Computed properties of YInN2 (P-4m2)

YInN2 was derived from YGaN2 (P-4m2; itself made from GaAlN2 by substitution) by replacing Ga by In.

Method
VASP relaxed the cell in PBEsol, with PBE PAW potentials (N, Y_sv, In_d), a 520 eV cutoff, Gaussian smearing of 0.02 eV. That geometry also served for the hybrid PBE0@PBE (GPAW) and r2SCAN (VASP). A copy was also relaxed with the machine-learned potential MACE-MPA-0+D3(BJ).

Computing times, on virtual CPUs of a shared server
Method | k-points | One run
PBEsol (VASP) | 9×9×7 | not given
r2SCAN (VASP) | 9×9×7 | not given
PBE0@PBE (GPAW) | 5×5×4 | 2.7 min on 2 CPUs
MACE-MPA-0+D3(BJ) | n/a | under 1 s on 1 CPU
One run is the wall time to compute the 4-atom cell from scratch, at fixed geometry with those k-points, plus any analysis of its bands, orbitals and charges, which differs between methods.

Structure
The crystal is tetragonal (P-4m2). Its primitive cell in POSCAR format:
YInN2
1.0
3.6534 0 0
0 3.6534 0
0 0 4.9889
N In Y
2 1 1
Direct
0.5 0 0.7572
0 0.5 0.2428
0 0 0
0.5 0.5 0.5

Y has 4 N at 2.23 Å; In has 4 N at 2.19 Å.

Properties
Band gap (eV): PBEsol gives 0.52, PBE0@PBE gives 2.16, r2SCAN gives 0.93
Formation energy (eV/atom): PBEsol gives −0.767, MACE-MPA-0+D3(BJ) gives −0.754
Volume per atom (Å³): PBEsol gives 16.65, MACE-MPA-0+D3(BJ) gives 17.11
Bulk modulus (GPa): MACE-MPA-0+D3(BJ) gives 103
Harmonic-mean electron mass (m_e): PBEsol gives 0.213, r2SCAN gives 0.234
Harmonic-mean hole mass (m_e): PBEsol gives 0.99, r2SCAN gives 0.98

In PBEsol the gap is indirect; the valence edge is mainly N p; the conduction edge is mainly N s and In s.

Stability
At 0 K, MACE-MPA-0+D3(BJ) finds no imaginary vibration in a supercell of 32 atoms.